Relaxed structures: Se

In pure Se, a fraction x of the Se atoms was replaced by S. Every composition used one cell of 8 atoms, and the atoms and the lattice relaxed.

SeS3 (Cmc21), unstable to distortion according to a learned potential, relaxed in PBE+D3(BJ) (VASP):
{"group": "Cmc2_1", "cell": {"a": 5.053, "b": 8.317, "c": 8.046}, "sites": [["S", "4a", 0, 0.0524, 0.9961], ["S", "4a", 0, 0.2984, 0.2826], ["S", "4a", 0, 0.4462, 0.4892], ["Se", "4a", 0, 0.2105, 0.7721]]}

S (Pbam), relaxed in PBE+D3(BJ) (VASP):
{"group": "Pbam", "cell": {"a": 4.099, "b": 8.066, "c": 2.454}, "sites": [["S", "4h", 0.1426, 0.8951, 0.5]]}
